Relaxed structures: Sr2AuN

In Sr2AuN, every Sr atom was replaced by Ca or Ba. Each began in the structure of Sr2AuN, and the atoms and the lattice relaxed within its symmetry.

Sr2AuN (R3m), relaxed in HSE06 (VASP):
{"group": "R3m", "cell": {"a": 3.87, "c": 22.738}, "sites": [["Au", "3a", 0, 0, 0.5606], ["N", "3a", 0, 0, 0.3942], ["Sr", "3a", 0, 0, 0.0008], ["Sr", "3a", 0, 0, 0.7864]]}

Ca2AuN (R3m), relaxed in HSE06 (VASP):
{"group": "R3m", "cell": {"a": 3.631, "c": 21.549}, "sites": [["Au", "3a", 0, 0, 0.5606], ["Ca", "3a", 0, 0, 0.0028], ["Ca", "3a", 0, 0, 0.7843], ["N", "3a", 0, 0, 0.3944]]}

Ca2AuN (R3m), held on the lattice of Sr2AuN, relaxed in HSE06 (VASP):
{"group": "R3m", "cell": {"a": 3.87, "c": 22.738}, "sites": [["Au", "3a", 0, 0, 0.5627], ["Ca", "3a", 0, 0, 0.0045], ["Ca", "3a", 0, 0, 0.7805], ["N", "3a", 0, 0, 0.3944]]}

Ca2AuN (R3m), held on the lattice of Sr2AuN, relaxed in PBEsol (Quantum ESPRESSO):
{"group": "R3m", "cell": {"a": 3.807, "c": 22.229}, "sites": [["Au", "3a", 0, 0, 0.5615], ["Ca", "3a", 0, 0, 0.0035], ["Ca", "3a", 0, 0, 0.7826], ["N", "3a", 0, 0, 0.3945]]}

Ca2AuN (R3m), held on the lattice of Sr2AuN, relaxed in r2SCAN (VASP):
{"group": "R3m", "cell": {"a": 3.871, "c": 22.432}, "sites": [["Au", "3a", 0, 0, 0.5622], ["Ca", "3a", 0, 0, 0.0034], ["Ca", "3a", 0, 0, 0.782], ["N", "3a", 0, 0, 0.3944]]}
